Computed properties of La2YScO6 (P-6m2)

La2YScO6 was built from LaYO3 (P-6; itself made from La2O3 by substitution) by replacing 50% of the Y by Sc in an ordered pattern.

The geometry is from r2SCAN (our DFT code, 500 eV cutoff) under symmetry constraints. Single-point runs followed with the hybrid DD-PBE0+SOC (our DFT code). Values from the hybrid HSE06 (VASP) and PBEsol (our DFT code) follow a separate relaxation.

Computing times, on virtual CPUs of a shared AMD EPYC server
Method | k-points | One run
r2SCAN (our DFT code) | 5×5×4 | 38 s on 1 CPU
PBEsol (our DFT code) | 5×5×4 | 31 s on 1 CPU
r2SCAN+D3(BJ) (our DFT code) | 5×5×4 | 20 s on 1 CPU
DD-PBE0+SOC (our DFT code) | 3×3×2 | 3.2 min on 2 CPUs
HSE06 (VASP) | 3×3×3 | not given
One run is the wall time to compute the 10-atom cell from scratch, at fixed geometry with those k-points, plus any analysis of its bands, orbitals and charges, which differs between methods. One run of DD-PBE0+SOC (our DFT code) leaves out the run for its permittivity. Semilocal runs correct the energies, forces and stresses of HSE06 (VASP) for a coarse k-mesh, and a single run's time leaves them out.

DD-PBE0 is a dielectric-dependent global hybrid on PBE, whose share of exact exchange is 1/ε∞. By the cell's electronic permittivity in r2SCAN, 1/ε∞ is 28.2%. The HSE06 k-mesh is coarse, which can put its gap about 0.05 eV off.

Property | r2SCAN | HSE06 | PBEsol | DD-PBE0+SOC
Band gap (eV) | 2.08 | 3.03 | 1.60 | 4.03
Formation energy (eV/atom) | −3.459 | −3.399 | −3.263 | n/a
Volume per atom (Å³) | 19.68 | 19.51 | 19.28 | n/a
Mean static permittivity | 19.9 | n/a | 21.0 | n/a
Bulk modulus (GPa) | n/a | n/a | 110 | n/a
Harmonic-mean electron mass (m_e) | 0.562 | 0.521 | 0.531 | n/a

In r2SCAN the gap is direct in this ordered cell; the valence edge is mainly O p.

At 0 K, r2SCAN finds no imaginary vibration at the zone centre. Its r2SCAN energy of mixing from LaYO3 and LaScO3 in the P-6m2 structure is +17 meV/atom.

The crystal is hexagonal (P-6m2). Its primitive cell in extended XYZ format, in Å:
10
Lattice="6.0701 0 0 -3.0351 5.2569 0 0 0 6.1689" pbc="T T T"
O -1.622 4.441 0.043
O -1.622 4.441 3.041
O 1.622 4.441 0.043
O 1.622 4.441 3.041
O 0 1.631 0.043
O 0 1.631 3.041
Sc 0 0 1.542
Y 0 0 4.627
La 0 3.505 1.542
La 0 3.505 4.627

La has 6 O at 2.40 to 2.45 Å; Y has 6 O at 2.27 Å; Sc has 6 O at 2.22 Å.